Monoclinic ScInAl6N8 from first principles

The starting structure is that of Y3ScN4 (R-3m), with half of the Sc replaced by In and Y replaced by Al in one ordered arrangement.

VASP relaxed the cell in r2SCAN, with PBE PAW potentials (N, Al, Sc_sv, In_d), a 520 eV cutoff, Gaussian smearing of 0.02 eV. A copy was also relaxed with the machine-learned potential PET-MAD-S 1.6+D3(BJ).

Computing times, on virtual CPUs of a shared Intel Xeon server
Method | k-points | One run
r2SCAN (VASP) | 8×5×8 | not given
r2SCAN (GPAW) | 8×5×8 | 49 min on 8 CPUs
LAK (VASP) | 8×5×8 | not given
MGGAC (VASP) | 8×5×8 | not given
ωB97X (VASP) | 5×3×5 | not given
HSE06 (VASP) | 4×3×4 | not given
PET-MAD-S 1.6+D3(BJ) | n/a | under 1 s on 1 CPU
One run is the wall time to compute the 16-atom cell from scratch, at fixed geometry with those k-points, plus any analysis of its bands, orbitals and charges, which differs between methods. Semilocal runs correct the energies, forces and stresses of HSE06 (VASP) for a coarse k-mesh, and a single run's time leaves them out.

data_ScInAl6N8
_symmetry_space_group_name_H-M 'C2/m'
_symmetry_Int_Tables_number 12
_cell_length_a 19.531
_cell_length_b 2.957
_cell_length_c 5.097
_cell_angle_alpha 90
_cell_angle_beta 94.96
_cell_angle_gamma 90
loop_
_atom_site_label
_atom_site_fract_x
_atom_site_fract_y
_atom_site_fract_z
N1 0.5745 0 0.1932
N2 0.1905 0 0.0623
N3 0.0721 0 0.6858
N4 0.3095 0 0.4365
Al1 0.3693 0 0.1246
Al2 0.7499 0 0.2493
Al3 0.1307 0 0.3759
Sc1 0 0.5 0.5
In1 0 0 0

Sc has 6 N at 2.20 to 2.23 Å; Al has 6 N at 2.02 to 2.07 Å; In has 6 N at 2.22 to 2.24 Å.

Method | Formation energy (eV/atom) | Bulk modulus (GPa)
r2SCAN | −1.304 | n/a
PET-MAD-S 1.6+D3(BJ) | −1.382 | 248

At 0 K, PET-MAD-S 1.6+D3(BJ) finds no imaginary vibration in a supercell of 64 atoms.